Relaxed structures: Ba2LaRuO6

In Ba2LaRuO6, one Ba atom in 6 was replaced by Sr or Cs. All runs used one cell of 30 atoms, in which the atoms and the lattice relaxed.

Sr substituting for Ba in Ba2LaRuO6 (P-1), 1 in 6, spin-polarized, not the ground state, relaxed in r2SCAN:
30
Lattice="-3.0244 1.7268 4.9847 5.9687 -3.4682 4.9694 8.9736 5.22 -0.0064" pbc="T T T"
Sr 3.012 1.777 1.324
O 6.147 1.788 1.492
O 7.498 4.201 1.521
Ru 2.979 -1.719 2.475
Ru 5.949 3.475 2.478
O 2.845 0.046 3.317
O 4.369 2.751 3.383
O 10.419 2.861 3.514
O 5.762 5.154 3.472
Ba -0.01 0.021 3.713
Ba 5.962 -0.003 3.654
O 4.187 -2.342 3.89
O 7.114 2.771 3.888
O 1.094 2.837 4.031
La 5.976 -3.443 4.975
La 2.97 1.724 4.966
La 8.932 1.737 4.975
O 4.814 0.648 6.033
O 10.738 0.686 6.043
O 7.723 5.854 6.048
Ba 5.957 3.518 6.263
Ba 11.913 3.453 6.256
O 1.504 0.626 6.428
O 7.583 0.597 6.531
O 6.239 -1.725 6.555
O 9.055 3.491 6.552
Ru 5.976 -0.013 7.479
O 4.391 -0.703 8.399
O 5.792 1.72 8.376
Ba 8.913 1.711 8.691

Sr substituting for Ba in Ba2LaRuO6 (P-1), 1 in 6, spin-polarized, not the ground state, relaxed in PBEsol:
30
Lattice="-2.9953 1.7113 4.9605 5.9097 -3.4387 4.945 8.8871 5.1771 -0.008" pbc="T T T"
Sr 2.98 1.768 1.329
O 6.102 1.76 1.496
O 7.452 4.161 1.531
Ru 2.949 -1.707 2.464
Ru 5.892 3.447 2.466
O 2.806 0.06 3.287
O 4.304 2.737 3.351
O 5.694 5.127 3.443
O 10.294 2.846 3.484
Ba 5.901 -0.005 3.622
Ba -0.008 0.024 3.685
O 4.133 -2.313 3.896
O 7.028 2.752 3.893
O 1.071 2.817 4.029
La 5.916 -3.414 4.95
La 2.942 1.708 4.941
La 8.843 1.724 4.95
O 4.78 0.638 5.98
O 10.65 0.681 5.988
O 7.658 5.79 5.993
Ba 11.793 3.42 6.233
Ba 5.902 3.495 6.243
O 1.511 0.608 6.408
O 6.193 -1.724 6.532
O 7.532 0.586 6.512
O 8.978 3.442 6.538
Ru 5.917 -0.013 7.439
O 4.325 -0.693 8.338
O 5.723 1.72 8.32
Ba 8.824 1.691 8.64

Cs substituting for Ba in Ba2LaRuO6 (P-1), 1 in 6, spin-polarized, not the ground state, relaxed in r2SCAN:
30
Lattice="-3.0452 1.7413 4.9502 6.0546 -3.4933 4.9611 9.091 5.2786 0.0223" pbc="T T T"
La 0.084 0.023 0.034
Cs 3.01 1.769 1.265
O 6.223 1.868 1.504
O 7.612 4.24 1.464
Ru 6.118 3.531 2.521
O 10.648 2.683 3.533
O 6.044 5.211 3.53
O 2.899 -0.223 3.64
O 1.205 2.804 3.608
O 4.672 2.855 3.645
Ba 6.016 0.034 3.71
O 13.383 2.683 3.816
O 7.423 2.848 3.804
Ba 9.076 5.141 3.759
La 2.942 1.8 4.918
La 9.104 1.685 5.006
O 4.687 0.793 6.091
Ba 3.04 -1.733 6.192
O 10.952 0.811 6.188
Ba 6.042 3.488 6.202
O 7.813 5.881 6.187
O 5.964 -1.565 6.344
O 1.493 0.683 6.45
O 7.368 0.879 6.352
O 9.237 3.568 6.419
Ru 5.961 0.058 7.386
Ru 9.092 5.211 7.482
O 4.466 -0.644 8.391
O 5.81 1.7 8.396
Ba 9.186 1.84 8.708
